BaInMnF6 (P3m1)

This crystal was derived from BaInVF6 (P3m1) by replacing V by Mn.

How was it computed?
Structure relaxed by PBEsol in a DFT program. Relaxed separately: the machine-learned potential MACE-MPA-0 and r2SCAN.

Computing times, on virtual CPUs of a shared AMD EPYC server
Method | k-points | One run
PBEsol | 6×6×7 | 60 s on 1 CPU
r2SCAN | 6×6×7 | 64 s on 1 CPU
MACE-MPA-0 | n/a | under 1 s on 1 CPU
PBEsol+DMFT (w2dynamics) | 8×8×8 | not given
One run is the wall time to compute the 9-atom cell from scratch, at fixed geometry with those k-points, plus any analysis of its bands, orbitals and charges, which differs between methods. DMFT's k-points and times are for primitive cells, which can have fewer atoms, and one run covers its bands and all the iterations of its loop.

A machine-learned potential finds that this structure, once disturbed, distorts and gains at least 113 meV per atom. PBEsol often misses the gap of magnetic compounds like this one. The formation energy's elemental references include antiferromagnetic fcc Mn. The density of states is a broadened average over interpolated bands, and can be 20% or more from the value at the Fermi level itself. Bulk BaInMnF6 was computed with parallel spins. At its relaxed geometry under PBEsol, the lower of two antiparallel starts ends within 15 meV per magnetic atom, so the true order is left open.

Where are the atoms?
The crystal is trigonal, P3m1 (No. 156), with a = 5.736 Å, c = 4.595 Å. Its sites are F 3d (0.5064, 0.0127, 0.922), 3d (0.3292, 0.1646, 0.473); Mn 1c (2/3, 1/3, 0.685); In 1b (1/3, 2/3, 0.442); Ba 1a (0, 0, 0.986).

What does the calculation predict?
Property | Method and value
Formation energy (eV/atom) | PBEsol gives −2.705, r2SCAN gives −3.039
Spin moment per atom (μB) | PBEsol gives 0.44, r2SCAN gives 0.44
Volume per atom (Å³) | PBEsol gives 14.55, MACE-MPA-0 gives 16.65, r2SCAN gives 14.78
Density of states at E_F (states/eV per atom) | PBEsol gives 0.58, r2SCAN gives 0.59

It has no band gap in PBEsol, and the states at the Fermi level are mainly Mn d and F p. The hybrid HSEsol in a DFT program has no result, as its electronic state failed the program's own checks. The hybrid HSE06 in a DFT program has no result, as its electronic state failed the program's own checks. Dynamical mean-field theory (PBEsol+DMFT in w2dynamics; U = 6.8 eV and J = 0.76 eV on Mn d; a static U of 12 eV on F p) describes the paramagnet at 600 K. Such results depend on U and J, and some true Mott insulators stay metals. The paramagnet is a metal whose carriers scatter off the localised d electrons of Mn, so no mass enhancement is given. It has unscreened d moments of up to 4.8 μB.

What is known of its stability?
At 0 K, PBEsol finds it unstable, with imaginary vibration at the zone centre (down to 317i cm⁻¹).